Relaxed structures: MoSn2O6

In MoSn2O6, one O atom in 24 (site 1 of 2) was replaced by F or S. All runs used one cell of 36 atoms, in which the atoms and the lattice relaxed.

MoSn2O6 (P42/mnm), spin-polarized, relaxed in r2SCAN+D3(BJ):
{"group": "P4_2/mnm", "cell": {"a": 4.711, "c": 9.607}, "sites": [["Mo", "2a", 0, 0, 0], ["O", "4f", 0.1999, 0.8001, 0.5], ["O", "8j", 0.1934, 0.8066, 0.165], ["Sn", "4e", 0, 0, 0.333]]}

MoSn2O6 (P42/mnm), spin-polarized, relaxed in HSE06:
{"group": "P4_2/mnm", "cell": {"a": 4.712, "c": 9.574}, "sites": [["Mo", "2a", 0, 0, 0], ["O", "4f", 0.2001, 0.7999, 0.5], ["O", "8j", 0.1933, 0.8067, 0.1648], ["Sn", "4e", 0, 0, 0.3329]]}

MoSn2O6 (P42/mnm), spin-polarized, relaxed in HSE12s:
{"group": "P4_2/mnm", "cell": {"a": 4.688, "c": 9.521}, "sites": [["Mo", "2a", 0, 0, 0], ["O", "4f", 0.1996, 0.8004, 0.5], ["O", "8j", 0.1937, 0.8063, 0.1652], ["Sn", "4e", 0, 0, 0.3329]]}

F substituting for O (site 1 of 2) in MoSn2O6 (P42/mnm), 1 in 24, spin-polarized, relaxed in r2SCAN:
{"group": "Imm2", "cell": {"a": 6.653, "b": 19.344, "c": 6.725}, "sites": [["F", "2a", 0, 0, 0.3025], ["Mo", "2a", 0, 0, 0.9829], ["Mo", "2b", 0, 0.5, 0.9999], ["Mo", "4d", 0, 0.2514, 0.5], ["O", "2a", 0, 0, 0.6797], ["O", "2b", 0, 0.5, 0.2988], ["O", "2b", 0, 0.5, 0.6996], ["O", "4d", 0, 0.1664, 0.311], ["O", "4d", 0, 0.1716, 0.698], ["O", "4d", 0, 0.3312, 0.3058], ["O", "4d", 0, 0.3337, 0.6938], ["O", "8e", 0.1944, 0.0845, 0.9939], ["O", "8e", 0.1945, 0.4174, 0.9991], ["O", "8e", 0.1992, 0.25, 0.0029], ["Sn", "4d", 0, 0.0879, 0.5144], ["Sn", "4d", 0, 0.1667, 0.0067], ["Sn", "4d", 0, 0.3331, 0.9976], ["Sn", "4d", 0, 0.4166, 0.4992]]}

F substituting for O (site 1 of 2) in MoSn2O6 (P42/mnm), 1 in 24, spin-polarized, relaxed in PBEsol (doubtful):
{"group": "Imm2", "cell": {"a": 6.673, "b": 19.592, "c": 6.748}, "sites": [["F", "2a", 0, 0, 0.2918], ["Mo", "2a", 0, 0, 0.969], ["Mo", "2b", 0, 0.5, 0.006], ["Mo", "4d", 0, 0.2522, 0.5015], ["O", "2a", 0, 0, 0.6987], ["O", "2b", 0, 0.5, 0.2904], ["O", "2b", 0, 0.5, 0.7046], ["O", "4d", 0, 0.174, 0.6928], ["O", "4d", 0, 0.1741, 0.3126], ["O", "4d", 0, 0.3307, 0.6895], ["O", "4d", 0, 0.3317, 0.3143], ["O", "8e", 0.1864, 0.0779, 0.0031], ["O", "8e", 0.1883, 0.4214, 0.9925], ["O", "8e", 0.2064, 0.2497, 0.002], ["Sn", "4d", 0, 0.0895, 0.5033], ["Sn", "4d", 0, 0.1671, 0.003], ["Sn", "4d", 0, 0.3333, 0.0017], ["Sn", "4d", 0, 0.4175, 0.5059]]}

F substituting for O (site 1 of 2) in MoSn2O6 (P42/mnm), 1 in 24, spin-polarized, relaxed in r2SCAN+D3(BJ):
{"group": "Imm2", "cell": {"a": 6.637, "b": 19.316, "c": 6.706}, "sites": [["F", "2a", 0, 0, 0.3032], ["Mo", "2a", 0, 0, 0.9835], ["Mo", "2b", 0, 0.5, 0.9998], ["Mo", "4d", 0, 0.2514, 0.4999], ["O", "2a", 0, 0, 0.6799], ["O", "2b", 0, 0.5, 0.2982], ["O", "2b", 0, 0.5, 0.6998], ["O", "4d", 0, 0.1662, 0.3111], ["O", "4d", 0, 0.1716, 0.698], ["O", "4d", 0, 0.3312, 0.3055], ["O", "4d", 0, 0.3337, 0.6939], ["O", "8e", 0.1945, 0.4175, 0.9991], ["O", "8e", 0.1947, 0.0847, 0.9936], ["O", "8e", 0.1991, 0.2501, 0.0029], ["Sn", "4d", 0, 0.0877, 0.5148], ["Sn", "4d", 0, 0.1667, 0.0068], ["Sn", "4d", 0, 0.3331, 0.9975], ["Sn", "4d", 0, 0.4165, 0.4991]]}

F substituting for O (site 1 of 2) in MoSn2O6 (P42/mnm), 1 in 24, spin-polarized, relaxed in HSE06:
{"group": "Imm2", "cell": {"a": 6.638, "b": 19.256, "c": 6.714}, "sites": [["F", "2a", 0, 0, 0.3024], ["Mo", "2a", 0, 0, 0.9833], ["Mo", "2b", 0, 0.5, 0.0001], ["Mo", "4d", 0, 0.2514, 0.5001], ["O", "2a", 0, 0, 0.6784], ["O", "2b", 0, 0.5, 0.2977], ["O", "2b", 0, 0.5, 0.7005], ["O", "4d", 0, 0.1663, 0.3114], ["O", "4d", 0, 0.1717, 0.6976], ["O", "4d", 0, 0.3308, 0.3057], ["O", "4d", 0, 0.3334, 0.6942], ["O", "8e", 0.1942, 0.4176, 0.9992], ["O", "8e", 0.1952, 0.085, 0.9932], ["O", "8e", 0.1994, 0.2501, 0.003], ["Sn", "4d", 0, 0.0879, 0.5151], ["Sn", "4d", 0, 0.1666, 0.0068], ["Sn", "4d", 0, 0.3331, 0.9978], ["Sn", "4d", 0, 0.4163, 0.4993]]}

F substituting for O (site 1 of 2) in MoSn2O6 (P42/mnm), 1 in 24, spin-polarized, relaxed in HSE12s:
{"group": "Imm2", "cell": {"a": 6.605, "b": 19.147, "c": 6.679}, "sites": [["F", "2a", 0, 0, 0.303], ["Mo", "2a", 0, 0, 0.9838], ["Mo", "2b", 0, 0.5, 0.0001], ["Mo", "4d", 0, 0.2513, 0.5001], ["O", "2a", 0, 0, 0.6778], ["O", "2b", 0, 0.5, 0.2982], ["O", "2b", 0, 0.5, 0.7], ["O", "4d", 0, 0.1661, 0.3108], ["O", "4d", 0, 0.1714, 0.6979], ["O", "4d", 0, 0.3311, 0.3052], ["O", "4d", 0, 0.3336, 0.6948], ["O", "8e", 0.1947, 0.4174, 0.999], ["O", "8e", 0.1958, 0.0853, 0.9936], ["O", "8e", 0.199, 0.2501, 0.003], ["Sn", "4d", 0, 0.0879, 0.5149], ["Sn", "4d", 0, 0.1666, 0.0065], ["Sn", "4d", 0, 0.3331, 0.998], ["Sn", "4d", 0, 0.4163, 0.4993]]}

S substituting for O (site 1 of 2) in MoSn2O6 (P42/mnm), 1 in 24, spin-polarized, relaxed in r2SCAN:
{"group": "Imm2", "cell": {"a": 6.676, "b": 19.355, "c": 6.847}, "sites": [["Mo", "2a", 0, 0, 0.9628], ["Mo", "2b", 0, 0.5, 0.0055], ["Mo", "4d", 0, 0.2531, 0.5005], ["O", "2a", 0, 0, 0.6847], ["O", "2b", 0, 0.5, 0.3022], ["O", "2b", 0, 0.5, 0.702], ["O", "4d", 0, 0.1696, 0.3099], ["O", "4d", 0, 0.1743, 0.6993], ["O", "4d", 0, 0.3303, 0.3102], ["O", "4d", 0, 0.3355, 0.6955], ["O", "8e", 0.1909, 0.4155, 0.0139], ["O", "8e", 0.1929, 0.0842, 0.9752], ["O", "8e", 0.199, 0.2496, 0.004], ["S", "2a", 0, 0, 0.2873], ["Sn", "4d", 0, 0.0916, 0.518], ["Sn", "4d", 0, 0.1669, 0.0079], ["Sn", "4d", 0, 0.3327, 0.0005], ["Sn", "4d", 0, 0.4171, 0.4998]]}

S substituting for O (site 1 of 2) in MoSn2O6 (P42/mnm), 1 in 24, spin-polarized, relaxed in PBEsol (doubtful):
{"group": "Imm2", "cell": {"a": 6.66, "b": 19.5, "c": 6.845}, "sites": [["Mo", "2a", 0, 0, 0.0365], ["Mo", "2b", 0, 0.5, 0.9971], ["Mo", "4d", 0, 0.2531, 0.4985], ["O", "2a", 0, 0, 0.3115], ["O", "2b", 0, 0.5, 0.2913], ["O", "2b", 0, 0.5, 0.705], ["O", "4d", 0, 0.1723, 0.6847], ["O", "4d", 0, 0.1751, 0.3025], ["O", "4d", 0, 0.3293, 0.6867], ["O", "4d", 0, 0.3323, 0.309], ["O", "8e", 0.1869, 0.4182, 0.9889], ["O", "8e", 0.1903, 0.0822, 0.025], ["O", "8e", 0.2036, 0.2493, 0.9957], ["S", "2a", 0, 0, 0.7125], ["Sn", "4d", 0, 0.0912, 0.4804], ["Sn", "4d", 0, 0.1668, 0.9926], ["Sn", "4d", 0, 0.3328, 0.9979], ["Sn", "4d", 0, 0.4173, 0.5016]]}

S substituting for O (site 1 of 2) in MoSn2O6 (P42/mnm), 1 in 24, spin-polarized, relaxed in r2SCAN+D3(BJ):
{"group": "Imm2", "cell": {"a": 6.659, "b": 19.323, "c": 6.827}, "sites": [["Mo", "2a", 0, 0, 0.9628], ["Mo", "2b", 0, 0.5, 0.0054], ["Mo", "4d", 0, 0.253, 0.5006], ["O", "2a", 0, 0, 0.6841], ["O", "2b", 0, 0.5, 0.3016], ["O", "2b", 0, 0.5, 0.7028], ["O", "4d", 0, 0.1694, 0.3098], ["O", "4d", 0, 0.1742, 0.6996], ["O", "4d", 0, 0.3304, 0.3098], ["O", "4d", 0, 0.3356, 0.6959], ["O", "8e", 0.1908, 0.4158, 0.0139], ["O", "8e", 0.1932, 0.0842, 0.9748], ["O", "8e", 0.1988, 0.2496, 0.0042], ["S", "2a", 0, 0, 0.2872], ["Sn", "4d", 0, 0.0916, 0.5182], ["Sn", "4d", 0, 0.1669, 0.0081], ["Sn", "4d", 0, 0.3327, 0.0005], ["Sn", "4d", 0, 0.4169, 0.4997]]}

S substituting for O (site 1 of 2) in MoSn2O6 (P42/mnm), 1 in 24, spin-polarized, relaxed in HSE06:
{"group": "Imm2", "cell": {"a": 6.666, "b": 19.255, "c": 6.832}, "sites": [["Mo", "2a", 0, 0, 0.9617], ["Mo", "2b", 0, 0.5, 0.0056], ["Mo", "4d", 0, 0.253, 0.5006], ["O", "2a", 0, 0, 0.6843], ["O", "2b", 0, 0.5, 0.3011], ["O", "2b", 0, 0.5, 0.7035], ["O", "4d", 0, 0.1695, 0.3094], ["O", "4d", 0, 0.174, 0.6986], ["O", "4d", 0, 0.3303, 0.3105], ["O", "4d", 0, 0.3356, 0.696], ["O", "8e", 0.1903, 0.416, 0.0137], ["O", "8e", 0.1931, 0.084, 0.9763], ["O", "8e", 0.1987, 0.2496, 0.0039], ["S", "2a", 0, 0, 0.2872], ["Sn", "4d", 0, 0.0916, 0.5169], ["Sn", "4d", 0, 0.1668, 0.0078], ["Sn", "4d", 0, 0.3327, 0.0006], ["Sn", "4d", 0, 0.4168, 0.5002]]}

S substituting for O (site 1 of 2) in MoSn2O6 (P42/mnm), 1 in 24, spin-polarized, relaxed in HSE12s:
{"group": "Imm2", "cell": {"a": 6.63, "b": 19.153, "c": 6.796}, "sites": [["Mo", "2a", 0, 0, 0.9608], ["Mo", "2b", 0, 0.5, 0.0055], ["Mo", "4d", 0, 0.253, 0.5007], ["O", "2a", 0, 0, 0.683], ["O", "2b", 0, 0.5, 0.3015], ["O", "2b", 0, 0.5, 0.7028], ["O", "4d", 0, 0.1694, 0.3089], ["O", "4d", 0, 0.1738, 0.6989], ["O", "4d", 0, 0.3305, 0.3101], ["O", "4d", 0, 0.3358, 0.6966], ["O", "8e", 0.1908, 0.4157, 0.0139], ["O", "8e", 0.1935, 0.0842, 0.9767], ["O", "8e", 0.1982, 0.2496, 0.004], ["S", "2a", 0, 0, 0.2872], ["Sn", "4d", 0, 0.0917, 0.5167], ["Sn", "4d", 0, 0.1668, 0.0076], ["Sn", "4d", 0, 0.3327, 0.0009], ["Sn", "4d", 0, 0.4168, 0.5]]}
